Relaxed structures: CdZn5S4Se2

One point defect at a time was put into CdZn5S4Se2: Cd-on-S antisite (site 4 of 4); Se-on-Zn antisite (site 5 of 5); Se vacancy (next to 4 Zn). The perfect cell has 36 atoms. Its lattice was held, and the atoms relaxed.

A neutral Cd-on-S antisite (site 4 of 4) in CdZn5S4Se2 (P3m1), 36-atom cell, relaxed in PBE (VASP):
{"group": "P31m", "cell": {"a": 6.874, "c": 19.563}, "sites": [["Cd", "1a", 0, 0, 0.7124], ["Cd", "3c", 0, 0.6664, 0.4997], ["S", "1a", 0, 0, 0.0419], ["S", "2b", "1/3", "2/3", 0.0432], ["S", "2b", "1/3", "2/3", 0.7114], ["S", "3c", 0, 0.3331, 0.1993], ["S", "3c", 0, 0.3336, 0.5527], ["Se", "3c", 0, 0.6581, 0.8795], ["Se", "3c", 0, 0.6669, 0.3638], ["Zn", "1a", 0, 0, 0.1631], ["Zn", "1a", 0, 0, 0.8543], ["Zn", "2b", "1/3", "2/3", 0.1639], ["Zn", "2b", "1/3", "2/3", 0.8296], ["Zn", "3c", 0, 0.3333, 0.3194], ["Zn", "3c", 0, 0.3623, 0.6721], ["Zn", "3c", 0, 0.6645, 0.0073]]}

A neutral Se-on-Zn antisite (site 5 of 5) in CdZn5S4Se2 (P3m1), 36-atom cell, relaxed in PBE (VASP):
{"group": "P31m", "cell": {"a": 6.874, "c": 19.563}, "sites": [["Cd", "1a", 0, 0, 0.5022], ["Cd", "2b", "1/3", "2/3", 0.5018], ["S", "3c", 0, 0.3356, 0.7073], ["S", "3c", 0, 0.3608, 0.0466], ["S", "3c", 0, "2/3", 0.5526], ["S", "3c", 0, 0.6696, 0.2026], ["Se", "1a", 0, 0, 0.0423], ["Se", "1a", 0, 0, 0.3667], ["Se", "1a", 0, 0, 0.8736], ["Se", "2b", "1/3", "2/3", 0.366], ["Se", "2b", "1/3", "2/3", 0.8713], ["Zn", "2b", "1/3", "2/3", 0.9944], ["Zn", "3c", 0, 0.3208, 0.8271], ["Zn", "3c", 0, 0.337, 0.168], ["Zn", "3c", 0, 0.6675, 0.3226], ["Zn", "3c", 0, 0.6682, 0.6726]]}

A neutral Se vacancy (next to 4 Zn) in CdZn5S4Se2 (P3m1), 36-atom cell, relaxed in PBE (VASP):
35
Lattice="-5.953 3.437 0 -5.953 -3.437 0 0 0 19.5627" pbc="T T T"
Zn -7.896 0.043 0.046
Zn -3.913 0.019 0.046
Se -7.867 -0.122 2.466
Se -4.042 0.127 2.466
Zn -5.707 -1.773 3.141
Zn -10.345 -0.614 3.141
Zn -2.272 -1.308 3.346
S -5.971 -1.202 5.541
S -4.029 2.309 5.541
S -2.021 -1.164 5.637
Zn -7.982 -2.261 6.267
Zn -5.952 1.097 6.267
Zn -4.047 -2.333 6.385
S -3.984 -2.297 8.733
S -5.972 1.127 8.653
S -2.013 1.144 8.653
Cd -7.937 -0.02 9.724
Cd -3.988 0.015 9.724
Cd -0.04 -0.02 9.696
Se -5.941 -3.427 12.399
Se -7.919 0.009 12.413
Se -3.955 0.016 12.413
Zn -7.918 -2.282 13.308
Zn -3.954 -2.279 13.296
Zn -5.938 1.163 13.308
S -7.905 -2.272 15.68
S -3.934 -2.268 15.675
S -5.923 1.169 15.68
Zn -9.885 -1.124 16.405
Zn -5.919 -1.119 16.405
Zn -1.954 -1.125 16.42
S -9.867 -1.119 18.786
S -5.905 -1.107 18.786
S -1.921 -1.106 18.816
Zn -5.875 -3.388 19.299
